Relaxed structures: Co2WSi3

In Co2WSi3, every W atom was replaced by V, Nb, Mo or Ta. Each began in the structure of Co2WSi3, and the atoms and the lattice relaxed within its symmetry.

Co2WSi3 (P-4m2), relaxed in optB86b-vdW (VASP):
{"group": "P-4m2", "cell": {"a": 3.862, "c": 5.454}, "sites": [["Co", "2g", 0, 0.5, 0.2481], ["Si", "1a", 0, 0, 0], ["Si", "1c", 0.5, 0.5, 0.5], ["Si", "1d", 0, 0, 0.5], ["W", "1b", 0.5, 0.5, 0]]}

Co2WSi3 (P-4m2), relaxed in HISS+SOC (our DFT code):
{"group": "P-4m2", "cell": {"a": 3.817, "c": 5.369}, "sites": [["Co", "2g", 0, 0.5, 0.2474], ["Si", "1a", 0, 0, 0], ["Si", "1c", 0.5, 0.5, 0.5], ["Si", "1d", 0, 0, 0.5], ["W", "1b", 0.5, 0.5, 0]]}

Co2VSi3 (P-4m2), relaxed in PBEsol (our DFT code):
{"group": "P-4m2", "cell": {"a": 3.748, "c": 5.465}, "sites": [["Co", "2g", 0, 0.5, 0.2459], ["Si", "1a", 0, 0, 0], ["Si", "1c", 0.5, 0.5, 0.5], ["Si", "1d", 0, 0, 0.5], ["V", "1b", 0.5, 0.5, 0]]}

Co2VSi3 (P-4m2), relaxed in HSE06 (our DFT code):
{"group": "P-4m2", "cell": {"a": 3.732, "c": 5.472}, "sites": [["Co", "2g", 0, 0.5, 0.2439], ["Si", "1a", 0, 0, 0], ["Si", "1c", 0.5, 0.5, 0.5], ["Si", "1d", 0, 0, 0.5], ["V", "1b", 0.5, 0.5, 0]]}

Co2NbSi3 (P-4m2), relaxed in PBEsol (our DFT code):
{"group": "P-4m2", "cell": {"a": 3.837, "c": 5.594}, "sites": [["Co", "2g", 0, 0.5, 0.2554], ["Nb", "1b", 0.5, 0.5, 0], ["Si", "1a", 0, 0, 0], ["Si", "1c", 0.5, 0.5, 0.5], ["Si", "1d", 0, 0, 0.5]]}

Co2NbSi3 (P-4m2), relaxed in HSE06 (our DFT code):
{"group": "P-4m2", "cell": {"a": 3.826, "c": 5.605}, "sites": [["Co", "2g", 0, 0.5, 0.254], ["Nb", "1b", 0.5, 0.5, 0], ["Si", "1a", 0, 0, 0], ["Si", "1c", 0.5, 0.5, 0.5], ["Si", "1d", 0, 0, 0.5]]}

Co2MoSi3 (P-4m2), relaxed in PBEsol (our DFT code):
{"group": "P-4m2", "cell": {"a": 3.827, "c": 5.429}, "sites": [["Co", "2g", 0, 0.5, 0.2478], ["Mo", "1b", 0.5, 0.5, 0], ["Si", "1a", 0, 0, 0], ["Si", "1c", 0.5, 0.5, 0.5], ["Si", "1d", 0, 0, 0.5]]}

Co2MoSi3 (P-4m2), relaxed in HSE06 (our DFT code):
{"group": "P-4m2", "cell": {"a": 3.821, "c": 5.405}, "sites": [["Co", "2g", 0, 0.5, 0.2469], ["Mo", "1b", 0.5, 0.5, 0], ["Si", "1a", 0, 0, 0], ["Si", "1c", 0.5, 0.5, 0.5], ["Si", "1d", 0, 0, 0.5]]}

Co2MoSi3 (P-4m2), relaxed in HISS+SOC (our DFT code):
{"group": "P-4m2", "cell": {"a": 3.805, "c": 5.373}, "sites": [["Co", "2g", 0, 0.5, 0.2467], ["Mo", "1b", 0.5, 0.5, 0], ["Si", "1a", 0, 0, 0], ["Si", "1c", 0.5, 0.5, 0.5], ["Si", "1d", 0, 0, 0.5]]}

Co2TaSi3 (P-4m2), relaxed in PBEsol (our DFT code):
{"group": "P-4m2", "cell": {"a": 3.841, "c": 5.582}, "sites": [["Co", "2g", 0, 0.5, 0.2556], ["Si", "1a", 0, 0, 0], ["Si", "1c", 0.5, 0.5, 0.5], ["Si", "1d", 0, 0, 0.5], ["Ta", "1b", 0.5, 0.5, 0]]}

Co2TaSi3 (P-4m2), relaxed in optB86b-vdW (VASP):
{"group": "P-4m2", "cell": {"a": 3.863, "c": 5.618}, "sites": [["Co", "2g", 0, 0.5, 0.2556], ["Si", "1a", 0, 0, 0], ["Si", "1c", 0.5, 0.5, 0.5], ["Si", "1d", 0, 0, 0.5], ["Ta", "1b", 0.5, 0.5, 0]]}

Co2TaSi3 (P-4m2), relaxed in HSE06 (our DFT code):
{"group": "P-4m2", "cell": {"a": 3.831, "c": 5.598}, "sites": [["Co", "2g", 0, 0.5, 0.2545], ["Si", "1a", 0, 0, 0], ["Si", "1c", 0.5, 0.5, 0.5], ["Si", "1d", 0, 0, 0.5], ["Ta", "1b", 0.5, 0.5, 0]]}
